Relaxed structures: Ba2SrLu4O9

Hydrostatic pressure was applied to Ba2SrLu4O9. The atoms and the lattice relaxed at each pressure.

Ba2SrLu4O9 (R32), relaxed in r2SCAN (VASP):
{"group": "R32", "cell": {"a": 5.973, "c": 24.866}, "sites": [["Ba", "6c", 0, 0, 0.4187], ["Lu", "6c", 0, 0, 0.157], ["Lu", "6c", 0, 0, 0.2827], ["O", "9d", 0, 0.5832, 0], ["O", "18f", 0.0133, 0.454, 0.4435], ["Sr", "3a", 0, 0, 0]]}

Ba2SrLu4O9 (R32), at 5 GPa, relaxed in r2SCAN (VASP):
{"group": "R32", "cell": {"a": 5.9, "c": 24.518}, "sites": [["Ba", "6c", 0, 0, 0.4197], ["Lu", "6c", 0, 0, 0.1574], ["Lu", "6c", 0, 0, 0.2832], ["O", "9d", 0, 0.5845, 0], ["O", "18f", 0.0119, 0.4525, 0.4431], ["Sr", "3a", 0, 0, 0]]}

Ba2SrLu4O9 (R32), at 5 GPa, relaxed in PBEsol (GPAW):
{"group": "R32", "cell": {"a": 5.863, "c": 24.383}, "sites": [["Ba", "6c", 0, 0, 0.4199], ["Lu", "6c", 0, 0, 0.1574], ["Lu", "6c", 0, 0, 0.2832], ["O", "9d", 0, 0.5859, 0], ["O", "18f", 0.0119, 0.4534, 0.4431], ["Sr", "3a", 0, 0, 0]]}

Ba2SrLu4O9 (R32), at 10 GPa, relaxed in r2SCAN (VASP):
{"group": "R32", "cell": {"a": 5.838, "c": 24.212}, "sites": [["Ba", "6c", 0, 0, 0.4206], ["Lu", "6c", 0, 0, 0.1578], ["Lu", "6c", 0, 0, 0.2836], ["O", "9d", 0, 0.5857, 0], ["O", "18f", 0.0105, 0.4516, 0.4427], ["Sr", "3a", 0, 0, 0]]}

Ba2SrLu4O9 (R32), at 10 GPa, relaxed in PBEsol (GPAW):
{"group": "R32", "cell": {"a": 5.801, "c": 24.077}, "sites": [["Ba", "6c", 0, 0, 0.4207], ["Lu", "6c", 0, 0, 0.1578], ["Lu", "6c", 0, 0, 0.2836], ["O", "9d", 0, 0.5871, 0], ["O", "18f", 0.0104, 0.4528, 0.4427], ["Sr", "3a", 0, 0, 0]]}

Ba2SrLu4O9 (R32), at 15 GPa, relaxed in r2SCAN (VASP):
{"group": "R32", "cell": {"a": 5.785, "c": 23.936}, "sites": [["Ba", "6c", 0, 0, 0.4214], ["Lu", "6c", 0, 0, 0.1582], ["Lu", "6c", 0, 0, 0.2839], ["O", "9d", 0, 0.5868, 0], ["O", "18f", 0.0091, 0.4508, 0.4424], ["Sr", "3a", 0, 0, 0]]}

Ba2SrLu4O9 (R32), at 15 GPa, relaxed in PBEsol (GPAW):
{"group": "R32", "cell": {"a": 5.748, "c": 23.806}, "sites": [["Ba", "6c", 0, 0, 0.4215], ["Lu", "6c", 0, 0, 0.1582], ["Lu", "6c", 0, 0, 0.2839], ["O", "9d", 0, 0.5881, 0], ["O", "18f", 0.0089, 0.4524, 0.4424], ["Sr", "3a", 0, 0, 0]]}

Ba2SrLu4O9 (R32), at 20 GPa, relaxed in r2SCAN (VASP):
{"group": "R32", "cell": {"a": 5.737, "c": 23.697}, "sites": [["Ba", "6c", 0, 0, 0.422], ["Lu", "6c", 0, 0, 0.1585], ["Lu", "6c", 0, 0, 0.2841], ["O", "9d", 0, 0.5877, 0], ["O", "18f", 0.0078, 0.4502, 0.4421], ["Sr", "3a", 0, 0, 0]]}

Ba2SrLu4O9 (R32), at 20 GPa, relaxed in PBEsol (GPAW):
{"group": "R32", "cell": {"a": 5.7, "c": 23.562}, "sites": [["Ba", "6c", 0, 0, 0.4221], ["Lu", "6c", 0, 0, 0.1586], ["Lu", "6c", 0, 0, 0.2842], ["O", "9d", 0, 0.5891, 0], ["O", "18f", 0.0075, 0.4521, 0.442], ["Sr", "3a", 0, 0, 0]]}
